Relaxed structures: Ga7P2Sb5

In Ga7P2Sb5, one Ga atom in 21 (site 1 of 7) was replaced by Si, Zn or Sn. All runs used one cell of 42 atoms, in which the atoms and the lattice relaxed.

Ga7P2Sb5 (Cm), relaxed in SOGGA11 (VASP):
{"group": "Cm", "cell": {"a": 7.291, "b": 4.209, "c": 24.222, "beta": 95.77}, "sites": [["Ga", "2a", 0.0016, 0, 0.0048], ["Ga", "2a", 0.0767, 0.5, 0.7304], ["Ga", "2a", 0.1423, 0, 0.4285], ["Ga", "2a", 0.2091, 0.5, 0.1271], ["Ga", "2a", 0.2846, 0, 0.8533], ["Ga", "2a", 0.3603, 0.5, 0.5794], ["Ga", "2a", 0.4259, 0, 0.2781], ["P", "2a", 0.0343, 0, 0.1027], ["P", "2a", 0.1096, 0.5, 0.8282], ["Sb", "2a", 0.1799, 0, 0.5384], ["Sb", "2a", 0.2459, 0.5, 0.238], ["Sb", "2a", 0.3214, 0, 0.9641], ["Sb", "2a", 0.3962, 0.5, 0.6891], ["Sb", "2a", 0.462, 0, 0.388]]}

Ga7P2Sb5 (Cm), relaxed in r2SCAN+D3(BJ) (our DFT code):
{"group": "Cm", "cell": {"a": 7.246, "b": 4.183, "c": 24.059, "beta": 95.77}, "sites": [["Ga", "2a", 0.0012, 0, 0.0037], ["Ga", "2a", 0.076, 0.5, 0.7279], ["Ga", "2a", 0.1428, 0, 0.4289], ["Ga", "2a", 0.2098, 0.5, 0.1294], ["Ga", "2a", 0.2846, 0, 0.8539], ["Ga", "2a", 0.3597, 0.5, 0.5785], ["Ga", "2a", 0.4265, 0, 0.2794], ["P", "2a", 0.0339, 0, 0.102], ["P", "2a", 0.1087, 0.5, 0.826], ["Sb", "2a", 0.1797, 0, 0.5387], ["Sb", "2a", 0.2468, 0.5, 0.2401], ["Sb", "2a", 0.3214, 0, 0.9641], ["Sb", "2a", 0.3959, 0.5, 0.688], ["Sb", "2a", 0.4629, 0, 0.3893]]}

Si substituting for Ga (site 1 of 7) in Ga7P2Sb5 (Cm), 1 in 21, relaxed in r2SCAN (our DFT code):
42
Lattice="-0.0002 -7.3029 -0.003 6.3242 -3.6513 -0.006 -2.1251 1.2269 23.9673" pbc="T T T"
Ga 4.214 -7.301 0.141
Si 2.106 -3.65 0.112
Ga -0.002 0.001 0.147
P 2.108 -3.651 2.381
P 4.216 -7.302 2.471
P 0 0 2.477
Ga 4.231 -9.725 3.077
Ga 2.105 -6.105 3.08
Ga -0.022 -2.422 3.085
Sb 2.102 -6.07 5.74
Sb 0.005 -2.437 5.745
Sb 4.2 -2.437 5.74
Ga 2.103 -8.508 6.679
Ga -0.013 -4.871 6.682
Ga 4.218 -4.87 6.68
Sb 2.101 -8.512 9.326
Sb -0.011 -4.867 9.329
Sb 4.21 -4.865 9.326
Ga 4.21 -7.298 10.269
Ga 2.1 -3.647 10.261
Ga -0.007 0.003 10.275
Sb 4.208 -7.296 12.914
Sb 2.096 -3.645 12.91
Sb -0.01 0.004 12.92
Ga 2.099 -6.079 13.849
Ga 4.206 -2.43 13.849
Ga -0.008 -2.43 13.864
Sb 2.095 -6.078 16.493
Sb -0.013 -2.427 16.512
Sb 4.203 -2.427 16.493
Ga 2.101 -8.509 17.439
Ga -0.013 -4.868 17.442
Ga 4.199 -4.858 17.439
P 2.106 -8.507 19.808
P -0.012 -4.874 19.811
P 4.196 -4.857 19.807
Ga 4.228 -7.284 20.41
Ga 2.076 -3.633 20.413
Ga -0.01 -0.019 20.416
Sb 4.228 -7.276 23.112
Sb 2.06 -3.623 23.114
Sb -0.017 -0.024 23.118

Si substituting for Ga (site 1 of 7) in Ga7P2Sb5 (Cm), 1 in 21, relaxed in PBEsol (our DFT code):
42
Lattice="-0.0006 -7.2777 -0.0035 6.3018 -3.6383 -0.0069 -2.1203 1.2241 23.8972" pbc="T T T"
Ga 4.199 -7.276 0.133
Si 2.099 -3.638 0.101
Ga -0.002 0.001 0.14
P 2.1 -3.638 2.374
P 4.201 -7.277 2.464
P 0 0 2.471
Ga 4.212 -9.693 3.062
Ga 2.097 -6.08 3.066
Ga -0.019 -2.415 3.071
Sb 2.094 -6.048 5.717
Sb 0.005 -2.429 5.722
Sb 4.184 -2.429 5.717
Ga 2.095 -8.477 6.657
Ga -0.014 -4.854 6.661
Ga 4.204 -4.853 6.658
Sb 2.092 -8.48 9.294
Sb -0.013 -4.85 9.298
Sb 4.195 -4.848 9.295
Ga 4.194 -7.272 10.239
Ga 2.091 -3.633 10.229
Ga -0.008 0.003 10.246
Sb 4.192 -7.27 12.875
Sb 2.087 -3.631 12.869
Sb -0.011 0.004 12.882
Ga 2.09 -6.057 13.81
Ga -0.009 -2.421 13.828
Ga 4.189 -2.421 13.81
Sb 2.084 -6.055 16.445
Sb 4.185 -2.417 16.445
Sb -0.015 -2.417 16.467
Ga 2.091 -8.478 17.393
Ga -0.016 -4.85 17.396
Ga 4.18 -4.84 17.393
P 2.097 -8.476 19.757
P -0.014 -4.857 19.76
P 4.178 -4.838 19.757
Ga 4.209 -7.258 20.355
Ga 2.067 -3.619 20.358
Ga -0.013 -0.017 20.362
Sb 4.207 -7.251 23.042
Sb 2.053 -3.611 23.045
Sb -0.02 -0.018 23.049

Si substituting for Ga (site 1 of 7) in Ga7P2Sb5 (Cm), 1 in 21, relaxed in SOGGA11 (VASP):
42
Lattice="-0.0011 -7.2954 -0.0012 6.3163 -3.6467 -0.0024 -2.1124 1.2196 23.9423" pbc="T T T"
Ga 0.008 -7.297 0.133
Ga 4.216 -7.301 0.132
Si 2.112 -3.652 0.122
P 2.107 -3.649 2.385
P 4.21 -7.292 2.476
P -0.002 -0.001 2.479
Ga 4.221 -9.714 3.019
Ga 2.1 -6.095 3.02
Ga -0.009 -2.427 3.019
Sb 2.091 -6.052 5.681
Sb 0.003 -2.434 5.683
Sb 4.18 -2.433 5.681
Ga 2.09 -8.486 6.64
Ga -0.029 -4.864 6.642
Ga 4.21 -4.863 6.641
Sb 2.099 -8.503 9.287
Sb -0.011 -4.863 9.288
Sb 4.206 -4.86 9.289
Ga 2.096 -3.642 10.249
Ga 4.205 -7.292 10.256
Ga -0.005 0.003 10.258
Sb 4.209 -7.29 12.904
Sb 2.103 -3.646 12.899
Sb -0.005 -0.002 12.906
Ga 4.206 -9.722 13.867
Ga 2.099 -6.078 13.868
Ga 0.002 -2.433 13.877
Sb 2.105 -6.079 16.512
Sb 0.001 -2.432 16.537
Sb 4.211 -2.431 16.512
Ga 2.114 -8.506 17.491
Ga -0.001 -4.874 17.492
Ga 4.202 -4.858 17.49
P 2.126 -8.494 19.858
P -0.005 -4.891 19.859
P 4.182 -4.847 19.857
Ga 4.247 -7.267 20.393
Ga 2.058 -3.62 20.396
Ga -0.006 -0.046 20.395
Sb 4.247 -7.272 23.086
Sb 2.07 -3.627 23.089
Sb -0.001 -0.043 23.088

Si substituting for Ga (site 1 of 7) in Ga7P2Sb5 (Cm), 1 in 21, relaxed in r2SCAN+D3(BJ) (our DFT code):
42
Lattice="0.0008 -7.2644 -0.0023 6.2924 -3.6329 -0.0045 -2.1104 1.2184 23.8257" pbc="T T T"
Ga 4.193 -7.263 0.14
Si 2.095 -3.631 0.11
Ga -0.003 0.001 0.144
P 2.098 -3.633 2.371
P 4.197 -7.265 2.461
P 0.001 -0.001 2.465
Ga 4.211 -9.676 3.053
Ga 2.097 -6.073 3.055
Ga -0.019 -2.411 3.06
Sb 2.093 -6.038 5.701
Sb 0.007 -2.425 5.706
Sb 4.178 -2.426 5.701
Ga 2.095 -8.463 6.637
Ga -0.012 -4.846 6.64
Ga 4.199 -4.846 6.638
Sb 2.093 -8.467 9.27
Sb -0.009 -4.842 9.272
Sb 4.191 -4.841 9.27
Ga 4.191 -7.261 10.209
Ga 2.091 -3.629 10.2
Ga -0.005 0.002 10.214
Sb 4.19 -7.259 12.839
Sb 2.088 -3.627 12.834
Sb -0.008 0.002 12.844
Ga 2.091 -6.048 13.771
Ga -0.005 -2.418 13.786
Ga 4.186 -2.419 13.771
Sb 2.088 -6.047 16.399
Sb -0.01 -2.416 16.419
Sb 4.184 -2.416 16.399
Ga 2.094 -8.466 17.343
Ga -0.01 -4.844 17.345
Ga 4.18 -4.835 17.343
P 2.101 -8.464 19.701
P -0.008 -4.851 19.704
P 4.179 -4.834 19.701
Ga 4.21 -7.249 20.292
Ga 2.07 -3.617 20.295
Ga -0.006 -0.02 20.297
Sb 4.21 -7.241 22.976
Sb 2.054 -3.607 22.978
Sb -0.014 -0.024 22.981

Si substituting for Ga (site 1 of 7) in Ga7P2Sb5 (Cm), 1 in 21, relaxed in HSE06 (our DFT code):
42
Lattice="0.0004 -7.3125 0 6.3334 -3.6566 0 -2.1113 1.2189 23.9751" pbc="T T T"
Ga 4.222 -7.313 0.144
Si 2.111 -3.656 0.112
Ga 0 0 0.144
P 2.111 -3.656 2.381
P 4.223 -7.313 2.479
P 0 0 2.479
Ga 4.24 -9.74 3.079
Ga 2.112 -6.114 3.079
Ga -0.017 -2.427 3.08
Sb 2.111 -6.081 5.744
Sb 0.01 -2.443 5.745
Sb 4.211 -2.444 5.744
Ga 2.111 -8.523 6.684
Ga -0.007 -4.879 6.684
Ga 4.229 -4.879 6.684
Sb 2.112 -8.527 9.334
Sb -0.003 -4.877 9.334
Sb 4.224 -4.876 9.334
Ga 4.223 -7.312 10.277
Ga 2.11 -3.656 10.267
Ga 0 -0.001 10.277
Sb 4.224 -7.312 12.925
Sb 2.109 -3.655 12.919
Sb 0 -0.002 12.925
Ga 2.111 -6.093 13.859
Ga 0.001 -2.438 13.87
Ga 4.221 -2.438 13.859
Sb 2.111 -6.093 16.505
Sb 0 -2.438 16.521
Sb 4.222 -2.438 16.505
Ga 2.117 -8.528 17.452
Ga 0 -4.881 17.452
Ga 4.217 -4.872 17.452
P 2.122 -8.526 19.828
P 0 -4.887 19.828
P 4.213 -4.87 19.827
Ga 4.246 -7.3 20.426
Ga 2.089 -3.644 20.426
Ga 0.001 -0.027 20.426
Sb 4.258 -7.292 23.132
Sb 2.075 -3.635 23.132
Sb 0 -0.041 23.132

Zn substituting for Ga (site 1 of 7) in Ga7P2Sb5 (Cm), 1 in 21, relaxed in r2SCAN (our DFT code):
42
Lattice="-0.0018 -7.2628 0.0011 6.2871 -3.6298 0.0022 -2.0894 1.2063 24.1138" pbc="T T T"
Ga 4.186 -7.26 0.07
Ga -0.004 0.003 0.067
Zn 2.091 -3.629 0.165
P 4.194 -7.264 2.444
P 0.004 -0.002 2.442
P 2.1 -3.634 2.487
Ga 2.098 -6.037 3.125
Ga 0.018 -2.431 3.122
Ga 4.18 -2.43 3.125
Sb 4.2 -9.681 5.797
Sb 2.098 -6.062 5.796
Sb -0.004 -2.419 5.794
Ga 0.006 -4.84 6.741
Ga 4.188 -4.839 6.742
Ga 2.098 -1.217 6.741
Sb 0.003 -4.842 9.387
Sb 4.192 -4.841 9.388
Sb 2.098 -1.214 9.387
Ga 4.192 -7.263 10.344
Ga 0.002 -0.001 10.342
Ga 2.097 -3.632 10.35
Sb 4.194 -7.264 12.985
Sb 2.099 -3.633 12.989
Sb 0.004 -0.002 12.983
Ga 0.001 -2.422 13.949
Ga 4.193 -9.684 13.954
Ga 2.097 -6.054 13.953
Sb 2.098 -6.054 16.583
Sb 0.003 -2.423 16.579
Sb 4.195 -2.422 16.583
Ga 0.002 -4.842 17.555
Ga 4.194 -4.843 17.557
Ga 2.097 -1.212 17.555
P 0.003 -4.84 19.906
P 4.198 -4.845 19.908
P 2.096 -1.215 19.906
Ga 0.002 -7.254 20.609
Ga 4.185 -7.269 20.61
Ga 2.107 -3.638 20.607
Sb 4.236 -7.245 23.248
Sb 2.067 -3.614 23.247
Sb 0.008 -0.048 23.246

Zn substituting for Ga (site 1 of 7) in Ga7P2Sb5 (Cm), 1 in 21, relaxed in PBEsol (our DFT code):
42
Lattice="0.0002 -7.2346 0.0009 6.2657 -3.6174 0.0019 -2.083 1.203 24.0454" pbc="T T T"
Ga 4.176 -7.234 0.07
Ga -0.001 0.001 0.069
Zn 2.087 -3.617 0.173
P 4.179 -7.236 2.437
P 0.002 -0.001 2.435
P 2.091 -3.618 2.479
Ga 2.09 -6.016 3.101
Ga 0.014 -2.419 3.099
Ga 4.167 -2.419 3.101
Sb 4.187 -9.643 5.768
Sb 2.09 -6.038 5.767
Sb -0.006 -2.408 5.766
Ga 0.007 -4.82 6.717
Ga 4.173 -4.82 6.718
Ga 2.09 -1.213 6.717
Sb 0.004 -4.822 9.355
Sb 4.177 -4.823 9.355
Sb 2.09 -1.21 9.355
Ga 4.178 -7.235 10.315
Ga 2.09 -3.618 10.323
Ga 0.001 0 10.313
Sb 4.181 -7.237 12.947
Sb 0.004 -0.002 12.945
Sb 2.093 -3.62 12.953
Ga 4.182 -9.647 13.92
Ga 2.092 -6.032 13.919
Ga 0.002 -2.413 13.917
Sb 2.092 -6.031 16.541
Sb 0.003 -2.413 16.538
Sb 4.181 -2.413 16.541
Ga 0.004 -4.824 17.516
Ga 4.181 -4.825 17.517
Ga 2.091 -1.208 17.516
P 0.005 -4.821 19.862
P 4.185 -4.828 19.863
P 2.089 -1.211 19.862
Ga 0.005 -7.227 20.546
Ga 4.173 -7.242 20.547
Ga 2.101 -3.624 20.546
Sb 4.228 -7.212 23.182
Sb 2.05 -3.595 23.181
Sb 0.006 -0.054 23.18

Zn substituting for Ga (site 1 of 7) in Ga7P2Sb5 (Cm), 1 in 21, relaxed in SOGGA11 (VASP):
42
Lattice="-0.0002 -7.2616 0.0011 6.2884 -3.6306 0.0022 -2.0899 1.2066 24.2059" pbc="T T T"
Ga 0.003 -7.257 0.045
Ga 4.19 -7.266 0.046
Zn 2.1 -3.633 0.272
P 4.193 -7.262 2.427
P 0.001 -0.001 2.425
P 2.102 -3.634 2.6
Ga 4.201 -9.675 3.08
Ga 2.094 -6.062 3.079
Ga 0 -2.42 3.074
Sb 4.215 -9.673 5.766
Sb 2.099 -6.076 5.765
Sb -0.016 -2.411 5.761
Ga 0.019 -4.833 6.742
Ga 4.18 -4.834 6.743
Ga 2.098 -1.231 6.742
Sb 0.008 -4.838 9.395
Sb 4.193 -4.841 9.394
Sb 2.098 -1.219 9.395
Ga 0.003 -7.261 10.384
Ga 4.193 -7.264 10.385
Ga 2.102 -3.634 10.397
Sb 4.194 -7.254 13.034
Sb 2.104 -3.635 13.042
Sb -0.006 -0.006 13.031
Ga 4.194 -9.67 14.036
Ga 2.087 -6.059 14.035
Ga 0.008 -2.425 14.038
Sb 4.196 -9.667 16.674
Sb 2.085 -6.062 16.673
Sb 0.016 -2.43 16.676
Ga 4.191 -4.84 17.629
Ga 2.1 -8.472 17.703
Ga 0.002 -4.845 17.702
P 0.003 -4.837 20.049
P 4.2 -4.845 19.992
P 2.095 -1.215 20.049
Ga -0.007 -7.255 20.664
Ga 4.183 -7.259 20.665
Ga 2.121 -3.645 20.664
Sb 4.264 -7.225 23.321
Sb 2.049 -3.603 23.321
Sb 0.004 -0.081 23.319

Zn substituting for Ga (site 1 of 7) in Ga7P2Sb5 (Cm), 1 in 21, relaxed in r2SCAN+D3(BJ) (our DFT code):
42
Lattice="-0.0025 -7.2227 0.0015 6.2513 -3.6092 0.0031 -2.075 1.198 23.9991" pbc="T T T"
Ga -0.008 -7.219 0.07
Ga 4.16 -7.219 0.071
Zn 2.077 -3.607 0.169
P 4.171 -7.224 2.436
P 0.005 -0.003 2.432
P 2.09 -3.614 2.48
Ga 2.087 -6.005 3.109
Ga 0.017 -2.418 3.106
Ga 4.159 -2.416 3.109
Sb 4.177 -9.627 5.767
Sb 2.086 -6.03 5.765
Sb -0.004 -2.406 5.763
Ga 0.007 -4.813 6.709
Ga 4.164 -4.812 6.71
Ga 2.086 -1.212 6.709
Sb 0.005 -4.816 9.34
Sb 4.168 -4.815 9.342
Sb 2.087 -1.208 9.34
Ga 4.168 -7.223 10.296
Ga 2.086 -3.612 10.303
Ga 0.003 -0.001 10.293
Sb 4.171 -7.225 12.922
Sb 2.089 -3.614 12.926
Sb 0.006 -0.003 12.919
Ga 4.17 -9.631 13.89
Ga 2.086 -6.022 13.888
Ga 0.002 -2.409 13.884
Sb 2.088 -6.022 16.505
Sb 0.004 -2.411 16.5
Sb 4.174 -2.409 16.505
Ga 0.003 -4.816 17.474
Ga 4.172 -4.817 17.477
Ga 2.087 -1.207 17.474
P 0.004 -4.814 19.816
P 4.176 -4.819 19.818
P 2.086 -1.209 19.816
Ga 0.003 -7.215 20.511
Ga 4.162 -7.23 20.512
Ga 2.096 -3.618 20.509
Sb 4.216 -7.205 23.138
Sb 2.056 -3.595 23.136
Sb 0.011 -0.051 23.135

Zn substituting for Ga (site 1 of 7) in Ga7P2Sb5 (Cm), 1 in 21, relaxed in HSE06 (our DFT code):
42
Lattice="-0.0056 -7.2687 -0.0014 6.2866 -3.6295 -0.0029 -2.1039 1.2147 24.16" pbc="T T T"
Ga 4.185 -7.265 0.07
Ga -0.002 0.001 0.072
Zn 2.092 -3.632 0.174
P 4.187 -7.265 2.453
P 2.094 -3.633 2.514
P 0 0 2.456
Ga 2.092 -6.039 3.165
Ga 0.012 -2.431 3.166
Ga 4.177 -2.428 3.165
Sb 4.192 -9.683 5.822
Sb 2.09 -6.064 5.823
Sb -0.012 -2.417 5.825
Ga -0.001 -4.841 6.768
Ga 4.18 -4.837 6.767
Ga 2.093 -1.215 6.768
Sb -0.004 -4.843 9.411
Sb 4.185 -4.84 9.41
Sb 2.093 -1.211 9.411
Ga 4.183 -7.263 10.355
Ga 2.09 -3.63 10.364
Ga -0.004 0.003 10.358
Sb 4.183 -7.263 12.999
Sb 2.09 -3.631 13.005
Sb -0.004 0.003 13.002
Ga 4.18 -9.684 13.953
Ga 2.085 -6.053 13.955
Ga -0.009 -2.419 13.954
Sb 2.086 -6.053 16.593
Sb -0.008 -2.42 16.592
Sb 4.186 -2.416 16.593
Ga -0.011 -4.84 17.558
Ga 4.182 -4.839 17.556
Ga 2.087 -1.206 17.558
P -0.01 -4.837 19.922
P 4.187 -4.841 19.92
P 2.085 -1.209 19.922
Ga -0.012 -7.253 20.641
Ga 4.171 -7.268 20.639
Ga 2.098 -3.635 20.64
Sb 4.212 -7.243 23.277
Sb 2.055 -3.61 23.278
Sb -0.008 -0.032 23.28

Sn substituting for Ga (site 1 of 7) in Ga7P2Sb5 (Cm), 1 in 21, relaxed in r2SCAN (our DFT code):
42
Lattice="0.01 -7.3318 -0.002 6.3646 -3.6746 -0.004 -2.1331 1.2315 24.1143" pbc="T T T"
Sn 2.125 -3.669 0.069
Ga 4.25 -7.338 0.156
Ga 0 0 0.16
P 4.249 -7.337 2.502
P -0.001 0 2.506
P 2.124 -3.668 2.591
Ga 4.282 -9.769 3.174
Ga 2.132 -6.144 3.176
Ga -0.018 -2.432 3.178
Sb 4.248 -9.776 5.836
Sb 2.121 -6.111 5.838
Sb -0.006 -2.439 5.839
Ga 0.004 -4.885 6.771
Ga 4.241 -4.891 6.769
Ga 2.117 -1.224 6.771
Sb 0 -4.882 9.42
Sb 4.238 -4.889 9.418
Sb 2.113 -1.222 9.42
Ga 4.244 -7.335 10.347
Ga 2.121 -3.666 10.353
Ga -0.005 0.003 10.351
Sb 0.001 -7.325 12.998
Sb 4.24 -7.333 12.996
Sb 2.117 -3.664 13
Ga 2.122 -6.11 13.931
Ga -0.003 -2.44 13.925
Ga 4.237 -2.446 13.931
Sb 2.117 -6.107 16.578
Sb -0.008 -2.438 16.57
Sb 4.232 -2.443 16.578
Ga -0.001 -4.879 17.509
Ga 4.242 -4.891 17.507
Ga 2.11 -1.222 17.509
P 0 -4.879 19.879
P 4.243 -4.892 19.877
P 2.11 -1.223 19.879
Ga 0.007 -7.326 20.463
Ga 4.243 -7.338 20.461
Ga 2.126 -3.67 20.461
Sb 4.115 -7.4 23.164
Sb -0.004 -7.184 23.166
Sb 2.232 -3.731 23.165

Sn substituting for Ga (site 1 of 7) in Ga7P2Sb5 (Cm), 1 in 21, relaxed in PBEsol (our DFT code):
42
Lattice="0.0019 -7.304 -0.003 6.3282 -3.6536 -0.006 -2.1266 1.2277 24.0356" pbc="T T T"
Sn 2.109 -3.652 0.064
Ga 4.22 -7.305 0.159
Ga 0 0 0.165
P 4.219 -7.304 2.5
P -0.001 0.001 2.506
P 2.108 -3.651 2.586
Ga 4.24 -9.724 3.154
Ga 2.107 -6.111 3.157
Ga -0.026 -2.419 3.16
Sb 4.217 -9.735 5.807
Sb 2.105 -6.086 5.81
Sb -0.007 -2.43 5.813
Ga -0.002 -4.866 6.746
Ga 4.214 -4.867 6.742
Ga 2.105 -1.216 6.746
Sb -0.006 -4.863 9.384
Sb 4.211 -4.865 9.381
Sb 2.101 -1.214 9.384
Ga -0.005 -7.299 10.315
Ga 4.212 -7.301 10.312
Ga 2.104 -3.649 10.318
Sb 4.209 -7.3 12.95
Sb -0.008 -7.297 12.953
Sb 2.102 -3.648 12.955
Ga 2.102 -6.083 13.888
Ga -0.008 -2.43 13.881
Ga 4.211 -2.431 13.888
Sb 2.096 -6.079 16.525
Sb -0.014 -2.426 16.516
Sb 4.204 -2.427 16.525
Ga -0.012 -4.857 17.458
Ga 4.209 -4.865 17.455
Ga 2.092 -1.213 17.458
P -0.008 -4.86 19.822
P 4.213 -4.867 19.818
P 2.096 -1.215 19.822
Ga -0.008 -7.295 20.392
Ga 4.207 -7.301 20.389
Ga 2.103 -3.648 20.392
Sb 4.075 -7.368 23.079
Sb -0.016 -7.147 23.082
Sb 2.217 -3.715 23.082

Sn substituting for Ga (site 1 of 7) in Ga7P2Sb5 (Cm), 1 in 21, relaxed in SOGGA11 (VASP):
42
Lattice="0 -7.3259 -0.002 6.3444 -3.663 -0.004 -2.1264 1.2276 24.0813" pbc="T T T"
Sn 2.119 -3.665 0.056
Ga 0.005 -7.325 0.214
Ga 4.231 -7.331 0.212
P 4.241 -7.331 2.557
P 2.126 -3.669 2.598
P 0.01 -0.007 2.561
Ga 4.257 -9.764 3.114
Ga 2.125 -6.131 3.116
Ga -0.001 -2.441 3.127
Sb 2.113 -6.101 5.777
Sb -0.003 -2.44 5.786
Sb 4.226 -2.442 5.777
Ga 2.114 -8.543 6.717
Ga -0.004 -4.885 6.719
Ga 4.225 -4.881 6.723
Sb -0.004 -4.877 9.368
Sb 4.229 -4.884 9.373
Sb 2.106 -1.221 9.368
Ga -0.001 -7.316 10.325
Ga 4.22 -7.33 10.322
Ga 2.115 -3.663 10.324
Sb -0.011 -7.313 12.974
Sb 4.213 -7.323 12.972
Sb 2.117 -3.664 12.974
Ga 4.22 -9.759 13.943
Ga 2.102 -6.101 13.945
Ga -0.005 -2.439 13.9
Sb -0.023 -2.429 16.546
Sb 4.211 -9.756 16.588
Sb 2.095 -6.095 16.59
Ga -0.018 -4.857 17.521
Ga 4.219 -4.878 17.523
Ga 2.082 -1.219 17.521
P -0.011 -4.862 19.895
P 4.231 -4.885 19.896
P 2.091 -1.222 19.895
Ga -0.011 -7.303 20.431
Ga 4.204 -7.328 20.429
Ga 2.116 -3.664 20.433
Sb 4.074 -7.404 23.132
Sb -0.01 -7.152 23.134
Sb 2.255 -3.744 23.137

Sn substituting for Ga (site 1 of 7) in Ga7P2Sb5 (Cm), 1 in 21, relaxed in r2SCAN+D3(BJ) (our DFT code):
42
Lattice="0.0018 -7.2938 -0.0027 6.3193 -3.6485 -0.0055 -2.122 1.2251 23.9805" pbc="T T T"
Sn 2.106 -3.647 0.065
Ga 4.214 -7.294 0.155
Ga -0.001 0 0.161
P 4.214 -7.294 2.49
P -0.001 0 2.496
P 2.106 -3.647 2.579
Ga 4.235 -9.71 3.149
Ga 2.103 -6.104 3.152
Ga -0.029 -2.414 3.155
Sb 4.211 -9.722 5.796
Sb 2.102 -6.078 5.799
Sb -0.007 -2.427 5.802
Ga -0.002 -4.859 6.73
Ga 4.208 -4.86 6.727
Ga 2.102 -1.215 6.73
Sb -0.005 -4.857 9.364
Sb 4.206 -4.859 9.361
Sb 2.099 -1.213 9.364
Ga -0.004 -7.289 10.291
Ga 4.207 -7.292 10.288
Ga 2.102 -3.644 10.294
Sb -0.007 -7.287 12.924
Sb 4.204 -7.29 12.921
Sb 2.1 -3.643 12.926
Ga -0.007 -2.427 13.849
Ga 2.1 -6.075 13.855
Ga 4.206 -2.428 13.855
Sb 2.095 -6.071 16.487
Sb -0.012 -2.424 16.479
Sb 4.2 -2.425 16.487
Ga -0.011 -4.851 17.416
Ga 4.205 -4.859 17.413
Ga 2.091 -1.212 17.416
P -0.006 -4.853 19.775
P 4.21 -4.862 19.772
P 2.094 -1.214 19.775
Ga -0.008 -7.284 20.348
Ga 4.201 -7.292 20.346
Ga 2.102 -3.644 20.348
Sb 4.074 -7.357 23.03
Sb -0.014 -7.142 23.033
Sb 2.212 -3.708 23.033

Sn substituting for Ga (site 1 of 7) in Ga7P2Sb5 (Cm), 1 in 21, relaxed in HSE06 (our DFT code):
42
Lattice="0.0017 -7.3451 0.0002 6.3636 -3.674 0.0004 -2.1202 1.2241 24.1228" pbc="T T T"
Sn 2.122 -3.673 0.07
Ga 4.244 -7.346 0.159
Ga 0 0 0.158
P 4.244 -7.346 2.509
P 0.001 0 2.509
P 2.122 -3.673 2.586
Ga 4.271 -9.781 3.175
Ga 2.124 -6.151 3.175
Ga -0.022 -2.435 3.175
Sb 4.245 -9.793 5.842
Sb 2.122 -6.123 5.842
Sb -0.001 -2.447 5.841
Ga 0.002 -4.896 6.773
Ga 4.242 -4.897 6.774
Ga 2.121 -1.226 6.773
Sb 0.001 -4.896 9.425
Sb 4.242 -4.897 9.425
Sb 2.12 -1.225 9.425
Ga 4.243 -7.346 10.356
Ga 2.122 -3.673 10.358
Ga 0 0.001 10.355
Sb 0.001 -7.344 13.006
Sb 4.242 -7.347 13.006
Sb 2.122 -3.673 13.008
Ga 2.122 -6.122 13.94
Ga 0 -2.448 13.933
Ga 4.243 -2.449 13.94
Sb 2.123 -6.122 16.589
Sb 0.001 -2.448 16.58
Sb 4.243 -2.449 16.589
Ga 0.002 -4.894 17.52
Ga 4.247 -4.9 17.52
Ga 2.119 -1.227 17.52
P 0.002 -4.893 19.895
P 4.247 -4.9 19.895
P 2.119 -1.227 19.895
Ga 0.004 -7.343 20.471
Ga 4.243 -7.349 20.471
Ga 2.127 -3.676 20.471
Sb 4.13 -7.413 23.181
Sb 0.002 -7.213 23.181
Sb 2.237 -3.74 23.181
